Relaxed structures: InGa2N3

In InGa2N3, a fraction x of the Ga atoms was replaced by Al. Every composition used one cell of 12 atoms with 4 of these sites, and the atoms and the lattice relaxed.

InGa2N3 (Cm), relaxed in SCAN (VASP):
{"group": "Cm", "cell": {"a": 12.137, "b": 3.29, "c": 7.912, "beta": 105.16}, "sites": [["Ga", "2a", 0.0573, 0, 0.6183], ["Ga", "2a", 0.2219, 0.5, 0.9316], ["Ga", "2a", 0.2779, 0.5, 0.5673], ["Ga", "2a", 0.4446, 0, 0.879], ["In", "2a", 0.1125, 0, 0.2199], ["In", "2a", 0.3858, 0, 0.278], ["N", "2a", 0.0961, 0.5, 0.0444], ["N", "2a", 0.1509, 0.5, 0.6814], ["N", "2a", 0.2643, 0, 0.4295], ["N", "2a", 0.3164, 0, 0.9954], ["N", "2a", 0.4304, 0.5, 0.7365], ["N", "2a", 0.4919, 0.5, 0.3686]]}

InGa2N3 (Cm), relaxed in PBEsol+D3(BJ) (SIESTA):
{"group": "Cm", "cell": {"a": 12.112, "b": 3.287, "c": 7.892, "beta": 105.08}, "sites": [["Ga", "2a", 0.0575, 0, 0.6193], ["Ga", "2a", 0.2222, 0.5, 0.9309], ["Ga", "2a", 0.278, 0.5, 0.5682], ["Ga", "2a", 0.444, 0, 0.8785], ["In", "2a", 0.1132, 0, 0.2192], ["In", "2a", 0.3857, 0, 0.2781], ["N", "2a", 0.0959, 0.5, 0.0431], ["N", "2a", 0.1505, 0.5, 0.6811], ["N", "2a", 0.2643, 0, 0.431], ["N", "2a", 0.3161, 0, 0.9949], ["N", "2a", 0.4302, 0.5, 0.7367], ["N", "2a", 0.4923, 0.5, 0.3691]]}

In2AlGa3N6 (Cm), relaxed in PBE (VASP):
{"group": "Cm", "cell": {"a": 12.196, "b": 3.311, "c": 7.946, "beta": 105.1}, "sites": [["Al", "2a", 0.2782, 0.5, 0.5669], ["Ga", "2a", 0.0585, 0, 0.6183], ["Ga", "2a", 0.2221, 0.5, 0.9301], ["Ga", "2a", 0.4432, 0, 0.877], ["In", "2a", 0.1139, 0, 0.2206], ["In", "2a", 0.3849, 0, 0.2807], ["N", "2a", 0.0957, 0.5, 0.0432], ["N", "2a", 0.1541, 0.5, 0.6782], ["N", "2a", 0.2646, 0, 0.4386], ["N", "2a", 0.3161, 0, 0.9968], ["N", "2a", 0.4269, 0.5, 0.7314], ["N", "2a", 0.4918, 0.5, 0.3682]]}

In2AlGa3N6 (Cm), relaxed in SCAN (VASP):
{"group": "Cm", "cell": {"a": 12.062, "b": 3.274, "c": 7.873, "beta": 105.17}, "sites": [["Al", "2a", 0.2782, 0.5, 0.5673], ["Ga", "2a", 0.0584, 0, 0.6181], ["Ga", "2a", 0.2224, 0.5, 0.9302], ["Ga", "2a", 0.4442, 0, 0.8768], ["In", "2a", 0.1131, 0, 0.221], ["In", "2a", 0.3838, 0, 0.2799], ["N", "2a", 0.0963, 0.5, 0.0436], ["N", "2a", 0.1539, 0.5, 0.6784], ["N", "2a", 0.2643, 0, 0.4386], ["N", "2a", 0.3168, 0, 0.9963], ["N", "2a", 0.4274, 0.5, 0.7315], ["N", "2a", 0.4912, 0.5, 0.3682]]}

In2AlGa3N6 (Cm), relaxed in PBEsol+D3(BJ) (SIESTA):
{"group": "Cm", "cell": {"a": 12.044, "b": 3.273, "c": 7.851, "beta": 105.08}, "sites": [["Al", "2a", 0.2781, 0.5, 0.567], ["Ga", "2a", 0.0585, 0, 0.6198], ["Ga", "2a", 0.2226, 0.5, 0.9298], ["Ga", "2a", 0.4434, 0, 0.8767], ["In", "2a", 0.1138, 0, 0.2203], ["In", "2a", 0.3843, 0, 0.2799], ["N", "2a", 0.096, 0.5, 0.0423], ["N", "2a", 0.1534, 0.5, 0.6781], ["N", "2a", 0.2644, 0, 0.4388], ["N", "2a", 0.3164, 0, 0.996], ["N", "2a", 0.4272, 0.5, 0.7321], ["N", "2a", 0.4918, 0.5, 0.3691]]}

InAlGaN3 (Cm), relaxed in PBE (VASP):
{"group": "Cm", "cell": {"a": 12.123, "b": 3.293, "c": 7.905, "beta": 105.1}, "sites": [["Al", "2a", 0.2222, 0.5, 0.9302], ["Al", "2a", 0.2778, 0.5, 0.5679], ["Ga", "2a", 0.0598, 0, 0.6202], ["Ga", "2a", 0.4428, 0, 0.8777], ["In", "2a", 0.1142, 0, 0.2184], ["In", "2a", 0.3842, 0, 0.2792], ["N", "2a", 0.0985, 0.5, 0.0393], ["N", "2a", 0.1562, 0.5, 0.685], ["N", "2a", 0.2642, 0, 0.439], ["N", "2a", 0.3107, 0, 0.993], ["N", "2a", 0.427, 0.5, 0.7321], ["N", "2a", 0.4924, 0.5, 0.368]]}

InAlGaN3 (Cm), relaxed in SCAN (VASP):
{"group": "Cm", "cell": {"a": 11.991, "b": 3.259, "c": 7.831, "beta": 105.13}, "sites": [["Al", "2a", 0.2227, 0.5, 0.9298], ["Al", "2a", 0.2776, 0.5, 0.5679], ["Ga", "2a", 0.0595, 0, 0.6203], ["Ga", "2a", 0.4436, 0, 0.8778], ["In", "2a", 0.1135, 0, 0.2182], ["In", "2a", 0.3837, 0, 0.2794], ["N", "2a", 0.099, 0.5, 0.0394], ["N", "2a", 0.1559, 0.5, 0.6849], ["N", "2a", 0.2638, 0, 0.4387], ["N", "2a", 0.3115, 0, 0.9931], ["N", "2a", 0.4271, 0.5, 0.7321], ["N", "2a", 0.4921, 0.5, 0.3683]]}

InAlGaN3 (Cm), relaxed in PBEsol+D3(BJ) (SIESTA):
{"group": "Cm", "cell": {"a": 11.98, "b": 3.258, "c": 7.815, "beta": 105.13}, "sites": [["Al", "2a", 0.2231, 0.5, 0.9303], ["Al", "2a", 0.2777, 0.5, 0.5677], ["Ga", "2a", 0.0598, 0, 0.6215], ["Ga", "2a", 0.4431, 0, 0.8774], ["In", "2a", 0.1137, 0, 0.2181], ["In", "2a", 0.3836, 0, 0.2786], ["N", "2a", 0.0986, 0.5, 0.0389], ["N", "2a", 0.1554, 0.5, 0.6844], ["N", "2a", 0.2639, 0, 0.4389], ["N", "2a", 0.3117, 0, 0.9926], ["N", "2a", 0.4273, 0.5, 0.7325], ["N", "2a", 0.4922, 0.5, 0.3691]]}

In2Al3GaN6 (Cm), relaxed in PBE (VASP):
{"group": "Cm", "cell": {"a": 12.035, "b": 3.277, "c": 7.867, "beta": 104.99}, "sites": [["Al", "2a", 0.2232, 0.5, 0.9296], ["Al", "2a", 0.2785, 0.5, 0.5694], ["Al", "2a", 0.4433, 0, 0.8774], ["Ga", "2a", 0.0585, 0, 0.622], ["In", "2a", 0.1138, 0, 0.217], ["In", "2a", 0.3841, 0, 0.2771], ["N", "2a", 0.0954, 0.5, 0.0346], ["N", "2a", 0.1553, 0.5, 0.6848], ["N", "2a", 0.2644, 0, 0.4387], ["N", "2a", 0.3144, 0, 0.9893], ["N", "2a", 0.4268, 0.5, 0.7409], ["N", "2a", 0.4922, 0.5, 0.3692]]}

In2Al3GaN6 (Cm), relaxed in SCAN (VASP):
{"group": "Cm", "cell": {"a": 11.904, "b": 3.245, "c": 7.799, "beta": 104.95}, "sites": [["Al", "2a", 0.2233, 0.5, 0.9293], ["Al", "2a", 0.2784, 0.5, 0.5693], ["Al", "2a", 0.4435, 0, 0.8774], ["Ga", "2a", 0.0581, 0, 0.6218], ["In", "2a", 0.1139, 0, 0.2168], ["In", "2a", 0.3841, 0, 0.277], ["N", "2a", 0.0956, 0.5, 0.0349], ["N", "2a", 0.155, 0.5, 0.6848], ["N", "2a", 0.2643, 0, 0.4385], ["N", "2a", 0.3145, 0, 0.9898], ["N", "2a", 0.4268, 0.5, 0.7409], ["N", "2a", 0.4924, 0.5, 0.3694]]}

In2Al3GaN6 (Cm), relaxed in PBEsol+D3(BJ) (SIESTA):
{"group": "Cm", "cell": {"a": 11.906, "b": 3.244, "c": 7.778, "beta": 105.04}, "sites": [["Al", "2a", 0.224, 0.5, 0.93], ["Al", "2a", 0.2783, 0.5, 0.569], ["Al", "2a", 0.4436, 0, 0.8771], ["Ga", "2a", 0.0586, 0, 0.6232], ["In", "2a", 0.1133, 0, 0.2166], ["In", "2a", 0.3835, 0, 0.2768], ["N", "2a", 0.096, 0.5, 0.0346], ["N", "2a", 0.1546, 0.5, 0.6842], ["N", "2a", 0.2639, 0, 0.4385], ["N", "2a", 0.3149, 0, 0.9893], ["N", "2a", 0.4271, 0.5, 0.7406], ["N", "2a", 0.4921, 0.5, 0.3701]]}

InAl2N3 (Cm), relaxed in PBE (VASP):
{"group": "Cm", "cell": {"a": 11.941, "b": 3.26, "c": 7.833, "beta": 104.81}, "sites": [["Al", "2a", 0.0588, 0, 0.6209], ["Al", "2a", 0.2229, 0.5, 0.928], ["Al", "2a", 0.2782, 0.5, 0.5706], ["Al", "2a", 0.4447, 0, 0.875], ["In", "2a", 0.1129, 0, 0.2184], ["In", "2a", 0.3844, 0, 0.2777], ["N", "2a", 0.0958, 0.5, 0.0359], ["N", "2a", 0.1505, 0.5, 0.6828], ["N", "2a", 0.2636, 0, 0.4398], ["N", "2a", 0.3151, 0, 0.9883], ["N", "2a", 0.4301, 0.5, 0.7368], ["N", "2a", 0.493, 0.5, 0.3758]]}

InAl2N3 (Cm), relaxed in SCAN (VASP):
{"group": "Cm", "cell": {"a": 11.822, "b": 3.23, "c": 7.764, "beta": 104.74}, "sites": [["Al", "2a", 0.0587, 0, 0.6207], ["Al", "2a", 0.2227, 0.5, 0.9279], ["Al", "2a", 0.278, 0.5, 0.5705], ["Al", "2a", 0.4445, 0, 0.8751], ["In", "2a", 0.1135, 0, 0.218], ["In", "2a", 0.3847, 0, 0.2779], ["N", "2a", 0.0955, 0.5, 0.036], ["N", "2a", 0.1505, 0.5, 0.6828], ["N", "2a", 0.2637, 0, 0.4395], ["N", "2a", 0.3149, 0, 0.989], ["N", "2a", 0.4299, 0.5, 0.7369], ["N", "2a", 0.4934, 0.5, 0.3756]]}

InAl2N3 (Cm), relaxed in PBEsol+D3(BJ) (SIESTA):
{"group": "Cm", "cell": {"a": 11.823, "b": 3.231, "c": 7.748, "beta": 104.88}, "sites": [["Al", "2a", 0.059, 0, 0.6217], ["Al", "2a", 0.2238, 0.5, 0.9285], ["Al", "2a", 0.2781, 0.5, 0.5705], ["Al", "2a", 0.445, 0, 0.875], ["In", "2a", 0.1125, 0, 0.2179], ["In", "2a", 0.3836, 0, 0.2773], ["N", "2a", 0.0964, 0.5, 0.0361], ["N", "2a", 0.1503, 0.5, 0.6825], ["N", "2a", 0.2631, 0, 0.4397], ["N", "2a", 0.3157, 0, 0.9884], ["N", "2a", 0.4302, 0.5, 0.737], ["N", "2a", 0.4925, 0.5, 0.3755]]}
